Hf18Co5Sn3Si (Pm)

The starting structure is that of Zr18Co5Sn4 (Pm), with the Sn on one of its sites replaced by Si, and Zr replaced by Hf.

VASP relaxed the atoms and the lattice in PBE, with PBE PAW potentials (Si, Co, Sn_d, Hf_pv), a 520 eV cutoff, Gaussian smearing of 0.1 eV and 4×8×1 k-points along the computed cell's own vectors. The spins are collinear and spin–orbit coupling is left out, so no moment has an orbital part. An atom's moment is the part within a sphere round it, so the atoms' moments needn't add up to the cell's.

Computing times, on virtual CPUs of a shared server
Method | k-points | Work | Runs | Total CPU time
PBE (VASP) | 4×8×1 | 1 cell of 27 atoms, relaxed | 5 | 17 h
A total includes any relaxation, mostly from another method's geometry, and further runs for band edges, spin states, other properties or references, whose cells and meshes can differ.

The PBE formation energy is against the pure elements, each relaxed by the same method, and has no fitted corrections. In a test on known compounds, such values lay typically 0.05 eV per atom from measured enthalpies, and over 0.18 in one case of ten. It doesn't show whether the crystal is stable against other compounds.

The crystal is monoclinic (Pm). Its 27-atom cell in extended XYZ format, in Å:
27
Lattice="7.8266 0 0.0292 0 3.3637 0 -3.8337 0 20.1444" pbc="T T T"
Si 0.047 0 9.055
Co -3.815 1.682 20.125
Co 3.892 1.682 6.892
Co 0.057 1.682 13.448
Co 3.965 0 11.061
Co 0.078 0 17.868
Sn 3.863 0 2.189
Sn 4.009 0 15.616
Sn -0.02 0 4.584
Hf 5.937 0 0.024
Hf 1.984 0 6.859
Hf -1.806 0 13.394
Hf 4.852 0 5.211
Hf 0.927 0 11.73
Hf -2.949 0 18.461
Hf 0.943 0 1.641
Hf 4.924 0 8.503
Hf 1.103 0 14.989
Hf -0.753 1.682 6.966
Hf 3.317 1.682 12.878
Hf -0.638 1.682 19.784
Hf 6.285 1.682 2.704
Hf 2.356 1.682 9.581
Hf -1.184 1.682 16.342
Hf 2.389 1.682 4.183
Hf -1.591 1.682 10.749
Hf 2.072 1.682 17.536

Spin moments in μB, in the same order of atoms:
PBE: 0.00 0.00 0.00 0.00 0.00 0.00 0.00 0.00 0.00 0.00 0.00 0.00 0.00 0.00 0.00 0.00 0.00 0.00 0.00 0.00 0.00 0.00 0.00 0.00 0.00 0.00 0.00

Property | Method and value
Net spin moment of the 27-atom cell | PBE gives 0.00 μB
Formation energy | PBE gives −0.358 eV/atom
Volume | PBE gives 19.66 Å³ per atom

In PBE the state given has no atom with a moment of 0.1 μB or more, and no gap or one of under 0.1 eV. Its spins started with sizes of 2.5 μB on Co. The crystal was first relaxed from a start with parallel spins, and two other patterns of signs were then tried at that geometry. Both ended with much the same moments as the first. An order that wasn't tried may lie lower. The relaxation kept the symmetry of the atoms and their starting spins. Any distortions of under 0.02 Å were then averaged out.